Relaxed structures: SnGe

Biaxial strain was applied to SnGe in the (0001) plane. Positive strain is tensile. Indices refer to the conventional cell of the ordered crystal (R-3m). On the cubic axes of the simpler crystal in which Ge and Sn aren't told apart, (0001) is of the type {111}. The atoms and the rest of the lattice relaxed, so that the only stress is the imposed one.

SnGe (R-3m), relaxed in LDA (VASP):
{"group": "R-3m", "cell": {"a": 4.304, "c": 21.081}, "sites": [["Ge", "6c", 0, 0, 0.0582], ["Sn", "6c", 0, 0, 0.4332]]}

SnGe (R-3m), -1.5% biaxial strain in the (0001) plane, relaxed in PBEsol (Quantum ESPRESSO):
{"group": "R-3m", "cell": {"a": 4.258, "c": 21.35}, "sites": [["Ge", "6c", 0, 0, 0.0575], ["Sn", "6c", 0, 0, 0.4338]]}

SnGe (R-3m), -1.5% biaxial strain in the (0001) plane, relaxed in LDA (VASP):
{"group": "R-3m", "cell": {"a": 4.239, "c": 21.267}, "sites": [["Ge", "6c", 0, 0, 0.0576], ["Sn", "6c", 0, 0, 0.4339]]}

SnGe (R-3m), +1.5% biaxial strain in the (0001) plane, relaxed in PBEsol (Quantum ESPRESSO):
{"group": "R-3m", "cell": {"a": 4.388, "c": 21.004}, "sites": [["Ge", "6c", 0, 0, 0.0587], ["Sn", "6c", 0, 0, 0.4325]]}

SnGe (R-3m), +1.5% biaxial strain in the (0001) plane, relaxed in LDA (VASP):
{"group": "R-3m", "cell": {"a": 4.368, "c": 20.9}, "sites": [["Ge", "6c", 0, 0, 0.0588], ["Sn", "6c", 0, 0, 0.4326]]}

SnGe (R-3m), +3% biaxial strain in the (0001) plane, relaxed in PBEsol (Quantum ESPRESSO):
{"group": "R-3m", "cell": {"a": 4.453, "c": 20.876}, "sites": [["Ge", "6c", 0, 0, 0.0592], ["Sn", "6c", 0, 0, 0.432]]}

SnGe (R-3m), +3% biaxial strain in the (0001) plane, relaxed in LDA (VASP):
{"group": "R-3m", "cell": {"a": 4.433, "c": 20.752}, "sites": [["Ge", "6c", 0, 0, 0.0594], ["Sn", "6c", 0, 0, 0.432]]}

SnGe (R-3m), +3% biaxial strain in the (0001) plane, other dimensions held, relaxed in PBEsol (Quantum ESPRESSO):
{"group": "R-3m", "cell": {"a": 4.453, "c": 21.173}, "sites": [["Ge", "6c", 0, 0, 0.0587], ["Sn", "6c", 0, 0, 0.4323]]}

SnGe (R-3m), +3% biaxial strain in the (0001) plane, other dimensions held, relaxed in LDA (VASP):
{"group": "R-3m", "cell": {"a": 4.433, "c": 21.079}, "sites": [["Ge", "6c", 0, 0, 0.0588], ["Sn", "6c", 0, 0, 0.4324]]}
